Relaxed structures: Ba2LaNbO6

One point defect at a time was put into Ba2LaNbO6: O vacancy (4-fold site); La vacancy; Nb-on-La antisite. The perfect cell has 40 atoms. Its lattice was held, and the atoms relaxed.

A neutral O vacancy (4-fold site) in Ba2LaNbO6 (C2/m), 40-atom cell, spin-polarized, relaxed in r2SCAN:
39
Lattice="-0.0208 7.0517 5.0469 -6.1262 -3.4923 5.0469 9.1109 -5.2756 0.0019" pbc="T T T"
Nb 4.569 -2.633 0.011
Ba 1.558 -0.849 1.167
O 5.752 -3.321 1.481
La 1.488 -4.368 2.529
La -1.484 0.877 2.546
La 4.544 0.876 2.528
O 0.321 -0.42 3.496
O 3.351 -5.375 3.568
O 6.409 -0.217 3.551
Ba 4.595 -2.65 3.828
Ba -1.585 -2.577 3.835
Ba 1.554 2.785 3.816
O -4.391 -2.55 4.028
O 0.055 -5.471 4.051
O 3.085 -0.286 4.062
O -2.972 -0.106 4.125
O 4.706 2.629 4.132
O -1.252 2.666 4.102
O 0.084 5.156 4.123
Nb 4.505 -6.115 5.054
Nb 1.447 -0.786 5.069
Nb -1.533 4.421 5.058
O 2.865 -6.848 5.956
O -1.738 -4.354 5.961
O 5.946 -1.583 5.98
O -0.199 -1.47 6.006
O 7.293 0.9 6
O 1.296 0.953 5.967
O 4.284 -4.401 6.058
O 2.919 3.765 6.063
Ba 1.47 -4.427 6.312
Ba -1.596 0.942 6.304
Ba 4.557 0.94 6.284
O 2.544 -1.673 6.46
O -3.466 -1.56 6.53
O -0.379 3.77 6.563
La 4.476 -2.57 7.552
O -2.804 1.556 8.63
Ba 1.421 -0.872 8.901

A neutral O vacancy (4-fold site) in Ba2LaNbO6 (C2/m), 40-atom cell, spin-polarized, relaxed in PBEsol:
39
Lattice="-0.0194 6.9907 5.0207 -6.0726 -3.4631 5.0207 9.0273 -5.2271 0.0001" pbc="T T T"
Nb 4.53 -2.609 0.012
Ba 1.563 -0.83 1.161
O 5.7 -3.286 1.492
La 1.474 -4.334 2.516
La -1.46 0.87 2.536
La 4.501 0.867 2.514
O 3.345 -5.312 3.522
O 0.318 -0.455 3.456
O 6.371 -0.2 3.509
Ba 4.549 -2.659 3.811
Ba -1.559 -2.533 3.823
Ba 1.554 2.8 3.803
O 0.076 -5.459 4.02
O -4.307 -2.527 4.006
O 3.062 -0.34 4.021
O -2.923 -0.075 4.141
O -1.2 2.648 4.072
O 4.651 2.573 4.142
O 0.108 5.142 4.142
Nb 4.463 -6.06 5.03
Nb 1.43 -0.767 5.043
Nb -1.518 4.381 5.033
O 2.811 -6.807 5.884
O -1.713 -4.29 5.899
O 5.867 -1.59 5.911
O 1.276 0.977 5.896
O 4.198 -4.358 6.039
O -0.221 -1.431 5.972
O 7.188 0.896 5.983
O 2.873 3.761 6.038
Ba 4.519 0.92 6.247
Ba 1.445 -4.404 6.268
Ba -1.575 0.957 6.267
O 2.502 -1.645 6.45
O -3.456 -1.548 6.526
O -0.397 3.724 6.553
La 4.43 -2.537 7.512
O -2.777 1.527 8.564
Ba 1.387 -0.893 8.868

A neutral La vacancy in Ba2LaNbO6 (C2/m), 40-atom cell, spin-polarized, relaxed in r2SCAN:
{"group": "C2", "cell": {"a": 12.343, "b": 12.184, "c": 10.528, "beta": 125.12}, "sites": [["Ba", "4c", 0.1097, 0.9835, 0.2256], ["Ba", "4c", 0.1165, 0.7535, 0.771], ["Ba", "4c", 0.119, 0.5197, 0.232], ["Ba", "4c", 0.1648, 0.2461, 0.775], ["La", "2a", 0, 0.2511, 0], ["La", "2b", 0, 0.0011, 0.5], ["La", "2b", 0, 0.4928, 0.5], ["Nb", "4c", 0.2412, 0.2452, 0.4779], ["Nb", "4c", 0.2471, 0.4995, 0.9966], ["O", "4c", 0.0877, 0.2521, 0.2707], ["O", "4c", 0.103, 0.4816, 0.7691], ["O", "4c", 0.1114, 0.0155, 0.7748], ["O", "4c", 0.1315, 0.7663, 0.2789], ["O", "4c", 0.1383, 0.6143, 0.0038], ["O", "4c", 0.1429, 0.6318, 0.5134], ["O", "4c", 0.1448, 0.8865, 0.0104], ["O", "4c", 0.1558, 0.8566, 0.546], ["O", "4c", 0.1587, 0.3854, 0.0474], ["O", "4c", 0.1596, 0.1292, 0.5352], ["O", "4c", 0.1627, 0.1151, 0.0508], ["O", "4c", 0.175, 0.3619, 0.5592]]}

A neutral La vacancy in Ba2LaNbO6 (C2/m), 40-atom cell, spin-polarized, relaxed in PBEsol:
{"group": "C2", "cell": {"a": 12.263, "b": 12.08, "c": 10.431, "beta": 125.03}, "sites": [["Ba", "4c", 0.1092, 0.9814, 0.2235], ["Ba", "4c", 0.1178, 0.7541, 0.7762], ["Ba", "4c", 0.1188, 0.5213, 0.2311], ["Ba", "4c", 0.1658, 0.2461, 0.7745], ["La", "2a", 0, 0.251, 0], ["La", "2b", 0, 0.0016, 0.5], ["La", "2b", 0, 0.4924, 0.5], ["Nb", "4c", 0.242, 0.2455, 0.4758], ["Nb", "4c", 0.2466, 0.4996, 0.9962], ["O", "4c", 0.0832, 0.2528, 0.2701], ["O", "4c", 0.1007, 0.4801, 0.7689], ["O", "4c", 0.108, 0.0162, 0.7739], ["O", "4c", 0.1321, 0.7655, 0.2835], ["O", "4c", 0.1396, 0.6149, 0.0069], ["O", "4c", 0.144, 0.8858, 0.0109], ["O", "4c", 0.1462, 0.6301, 0.5199], ["O", "4c", 0.1579, 0.8574, 0.5519], ["O", "4c", 0.1605, 0.1291, 0.5385], ["O", "4c", 0.1611, 0.3848, 0.0521], ["O", "4c", 0.1642, 0.1158, 0.0546], ["O", "4c", 0.1747, 0.3633, 0.5591]]}

A neutral Nb-on-La antisite in Ba2LaNbO6 (C2/m), 40-atom cell, spin-polarized, relaxed in r2SCAN:
{"group": "C2/m", "cell": {"a": 12.343, "b": 12.184, "c": 10.528, "beta": 125.12}, "sites": [["Ba", "4i", 0.1175, 0.5, 0.759], ["Ba", "4i", 0.1499, 0, 0.7694], ["Ba", "8j", 0.1192, 0.2625, 0.239], ["La", "2a", 0, 0, 0], ["La", "4h", 0, 0.2475, 0.5], ["Nb", "2b", 0, 0.5, 0], ["Nb", "4e", 0.25, 0.25, 0], ["Nb", "4i", 0.2446, 0, 0.4975], ["O", "4i", 0.0999, 0.5, 0.2283], ["O", "4i", 0.1099, 0, 0.2816], ["O", "8j", 0.1111, 0.2376, 0.7737], ["O", "8j", 0.1331, 0.3724, 0.0106], ["O", "8j", 0.1367, 0.3865, 0.4968], ["O", "8j", 0.1571, 0.1339, 0.0411], ["O", "8j", 0.1639, 0.1144, 0.5523]]}

A neutral Nb-on-La antisite in Ba2LaNbO6 (C2/m), 40-atom cell, spin-polarized, relaxed in PBEsol:
{"group": "C2/m", "cell": {"a": 12.263, "b": 12.08, "c": 10.431, "beta": 125.03}, "sites": [["Ba", "4i", 0.1179, 0.5, 0.7589], ["Ba", "4i", 0.1515, 0, 0.7712], ["Ba", "8j", 0.1191, 0.2627, 0.2387], ["La", "2a", 0, 0, 0], ["La", "4h", 0, 0.247, 0.5], ["Nb", "2b", 0, 0.5, 0], ["Nb", "4e", 0.25, 0.25, 0], ["Nb", "4i", 0.2444, 0, 0.498], ["O", "4i", 0.0992, 0.5, 0.229], ["O", "4i", 0.1063, 0, 0.2815], ["O", "8j", 0.1082, 0.2353, 0.7738], ["O", "8j", 0.1321, 0.3733, 0.0109], ["O", "8j", 0.1369, 0.386, 0.4979], ["O", "8j", 0.1599, 0.1331, 0.0471], ["O", "8j", 0.1662, 0.1151, 0.5571]]}
